Relaxed structures: CaHF

Films of CaHF with (110) faces were cut to different thicknesses. Each has the bulk's composition, and bare surfaces. The in-plane lattice was held at the bulk's, and all atoms relaxed.

The (110) surface of CaHF (F-43m), 5.8 Å film, relaxed in PBE (Quantum ESPRESSO):
9
Lattice="5.4716 0 0 0 3.869 0 0 0 16.8679" pbc="T T F"
H 1.428 0 6.415
F 4.02 0 6.571
Ca 2.766 1.935 6.632
Ca 5.456 0 8.434
F 1.368 1.935 8.434
H 4.107 1.935 8.434
Ca 2.766 1.935 10.236
F 4.02 0 10.297
H 1.428 0 10.453

The (110) surface of CaHF (F-43m), 7.7 Å film, relaxed in PBE (Quantum ESPRESSO):
12
Lattice="5.4716 0 0 0 3.869 0 0 0 18.8019" pbc="T T F"
H 1.421 0 6.441
F 4.007 0 6.53
Ca 2.759 1.935 6.69
Ca 5.471 0 8.319
F 1.372 1.935 8.476
H 4.12 1.935 8.456
H 1.385 0 10.346
F 4.108 0 10.326
Ca 2.735 1.935 10.483
Ca 0.024 0 12.112
F 1.272 1.935 12.272
H 4.157 1.935 12.361

The (110) surface of CaHF (F-43m), 9.7 Å film, relaxed in PBE (Quantum ESPRESSO):
15
Lattice="5.4716 0 0 0 3.869 0 0 0 20.7359" pbc="T T F"
H 1.42 0 6.426
F 4.01 0 6.548
Ca 2.758 1.935 6.662
Ca 5.467 0 8.364
F 1.362 1.935 8.446
H 4.105 1.935 8.452
H 1.389 0 10.368
F 4.126 0 10.368
Ca 2.748 1.935 10.368
F 1.362 1.935 12.29
H 4.105 1.935 12.284
Ca 5.467 0 12.372
Ca 2.758 1.935 14.074
F 4.01 0 14.188
H 1.42 0 14.31

The (110) surface of CaHF (F-43m), 11.6 Å film, relaxed in PBE (Quantum ESPRESSO):
18
Lattice="5.4716 0 0 0 3.869 0 0 0 22.6699" pbc="T T F"
H 1.417 0 6.433
F 4.006 0 6.54
Ca 2.756 1.935 6.673
Ca 5.465 0 8.346
F 1.365 1.935 8.46
H 4.109 1.935 8.453
F 4.115 0 10.344
H 1.381 0 10.364
Ca 2.745 1.935 10.411
Ca 0.009 0 12.259
F 1.379 1.935 12.326
H 4.116 1.935 12.305
H 1.373 0 14.217
F 4.1 0 14.21
Ca 2.73 1.935 14.324
Ca 0.02 0 15.997
F 1.27 1.935 16.13
H 4.153 1.935 16.237
